Relaxed structures: SrS

In SrS, one S atom in 27 was replaced by N, P or Se. All runs used one cell of 54 atoms, in which the atoms and the lattice relaxed.

N substituting for S in SrS (Fm-3m), 1 in 27, spin-polarized, relaxed in r2SCAN:
{"group": "Fm-3m", "cell": {"a": 18.066}, "sites": [["N", "4a", 0, 0, 0], ["S", "24e", 0, 0, 0.3317], ["S", "32f", 0.1667, 0.1667, 0.3333], ["S", "48h", 0, 0.166, 0.166], ["Sr", "4b", 0, 0, 0.5], ["Sr", "24e", 0, 0, 0.1596], ["Sr", "32f", 0.1667, 0.1667, 0.1667], ["Sr", "48i", 0, 0.1665, 0.3335]]}

N substituting for S in SrS (Fm-3m), 1 in 27, spin-polarized, relaxed in PBEsol:
{"group": "Fm-3m", "cell": {"a": 17.846}, "sites": [["N", "4b", 0, 0, 0.5], ["S", "24e", 0, 0, 0.1685], ["S", "32f", 0.1667, 0.1667, 0.1667], ["S", "48i", 0, 0.1661, 0.3339], ["Sr", "4a", 0, 0, 0], ["Sr", "24e", 0, 0, 0.3409], ["Sr", "32f", 0.1667, 0.1667, 0.3333], ["Sr", "48h", 0, 0.1665, 0.1665]]}

P substituting for S in SrS (Fm-3m), 1 in 27, spin-polarized, relaxed in r2SCAN:
{"group": "Fm-3m", "cell": {"a": 18.152}, "sites": [["P", "4b", 0, 0, 0.5], ["S", "24e", 0, 0, 0.1661], ["S", "32f", 0.1666, 0.1666, 0.1666], ["S", "48i", 0, 0.167, 0.333], ["Sr", "4a", 0, 0, 0], ["Sr", "24e", 0, 0, 0.3311], ["Sr", "32f", 0.1666, 0.1666, 0.3334], ["Sr", "48h", 0, 0.1667, 0.1667]]}

P substituting for S in SrS (Fm-3m), 1 in 27, spin-polarized, relaxed in PBEsol:
{"group": "Fm-3m", "cell": {"a": 17.928}, "sites": [["P", "4a", 0, 0, 0], ["S", "24e", 0, 0, 0.3339], ["S", "32f", 0.1666, 0.1666, 0.3334], ["S", "48h", 0, 0.1671, 0.1671], ["Sr", "4b", 0, 0, 0.5], ["Sr", "24e", 0, 0, 0.1687], ["Sr", "32f", 0.1666, 0.1666, 0.1666], ["Sr", "48i", 0, 0.1667, 0.3333]]}

Se substituting for S in SrS (Fm-3m), 1 in 27, relaxed in r2SCAN:
{"group": "Fm-3m", "cell": {"a": 18.157}, "sites": [["S", "24e", 0, 0, 0.334], ["S", "32f", 0.1666, 0.1666, 0.3334], ["S", "48h", 0, 0.1669, 0.1669], ["Se", "4a", 0, 0, 0], ["Sr", "4b", 0, 0, 0.5], ["Sr", "24e", 0, 0, 0.1693], ["Sr", "32f", 0.1666, 0.1666, 0.1666], ["Sr", "48i", 0, 0.1667, 0.3333]]}

Se substituting for S in SrS (Fm-3m), 1 in 27, relaxed in PBEsol:
{"group": "Fm-3m", "cell": {"a": 17.936}, "sites": [["S", "24e", 0, 0, 0.1659], ["S", "32f", 0.1666, 0.1666, 0.1666], ["S", "48i", 0, 0.1669, 0.3331], ["Se", "4b", 0, 0, 0.5], ["Sr", "4a", 0, 0, 0], ["Sr", "24e", 0, 0, 0.3306], ["Sr", "32f", 0.1666, 0.1666, 0.3334], ["Sr", "48h", 0, 0.1667, 0.1667]]}
